Computed properties of Cu4Ta3NbO12 (C2)

This crystal was derived from CuNbO3 (C2/m) by replacing 75% of the Nb by Ta in an ordered pattern.

How was it computed?
We optimised the atoms and lattice with plane-wave HSE06 in our DFT code, keeping the symmetry. We then ran PBEsol+U (VASP; U = 7 eV on Cu d) on the result. For comparison we relaxed it with r2SCAN (our DFT code).

Computing times, on virtual CPUs of a shared AMD EPYC server
Method | k-points | One run
HSE06 (our DFT code) | 3×3×3 | 83 s on 2 CPUs
r2SCAN (our DFT code) | 4×4×3 | 86 s on 1 CPU
PBEsol+U (VASP) | 4×4×3 | not given
r2SCAN+D3(BJ) (our DFT code) | 4×4×3 | 53 s on 1 CPU
RS-DDH (our DFT code) | 2×2×2 | 61 s on 1 CPU
One run is the wall time to compute the 20-atom cell from scratch, at fixed geometry with those k-points, plus any analysis of its bands, orbitals and charges, which differs between methods. One run of RS-DDH (our DFT code) leaves out the run for its permittivity. Semilocal runs correct the energies, forces and stresses of HSE06 (our DFT code) for a coarse k-mesh, and a single run's time leaves them out.

The HSE06 k-mesh is coarse, which can put its gap about 0.05 eV off.

Where are the atoms?
The crystal is monoclinic, C2 (No. 5), with a = 9.567 Å, b = 8.559 Å, c = 6.901 Å, β = 92.2°. Its sites are O 4c (0.369, 0.499, 0.444), 4c (0.302, 0.000, 0.037), 4c (0.089, 0.837, 0.248), 4c (0.089, 0.162, 0.249), 4c (0.367, 0.161, 0.395), 4c (0.133, 0.338, 0.605); Cu 2a (0, 0.834, 0), 2a (0, 0.165, 0), 4c (0.278, 0.500, 0.204); Ta 2b (0, 0.801, 1/2), 4c (0.244, 0.001, 0.281); Nb 2b (0, 0.203, 1/2). Ta has 6 O at 1.79 to 2.22 Å; Nb has 6 O at 1.84 to 2.17 Å.

What does the calculation predict?
Property | Method and value
Band gap (eV) | HSE06 gives 2.78, r2SCAN gives 1.60, PBEsol+U gives 2.22
Formation energy (eV/atom) | HSE06 gives −2.166, r2SCAN gives −2.241
Volume per atom (Å³) | HSE06 gives 14.12, r2SCAN gives 13.76

What is known of its stability?
At 0 K, HSE06 finds no imaginary vibration at the zone centre.